Relaxed structures: PbSi3O8

In PbSi3O8, every Si atom was replaced by C, Ge or Sn. Each began in the structure of PbSi3O8, and the atoms and the lattice relaxed within its symmetry.

PbSi3O8 (Cmmm), unstable to distortion according to a learned potential, relaxed in PBE:
{"group": "Cmmm", "cell": {"a": 6.115, "b": 6.41, "c": 5.822}, "sites": [["O", "4i", 0, 0.3077, 0], ["O", "4j", 0, 0.3325, 0.5], ["O", "8o", 0.2065, 0, 0.2129], ["Pb", "2d", 0, 0, 0.5], ["Si", "2a", 0, 0, 0], ["Si", "4l", 0, 0.5, 0.2341]]}

PbGe3O8 (Cmmm), held on the lattice of PbSi3O8, relaxed in PBE:
{"group": "Cmmm", "cell": {"a": 6.115, "b": 6.41, "c": 5.822}, "sites": [["Ge", "2a", 0, 0, 0], ["Ge", "4l", 0, 0.5, 0.2399], ["O", "4i", 0, 0.3012, 0], ["O", "4j", 0, 0.3238, 0.5], ["O", "8o", 0.2056, 0, 0.2239], ["Pb", "2d", 0, 0, 0.5]]}
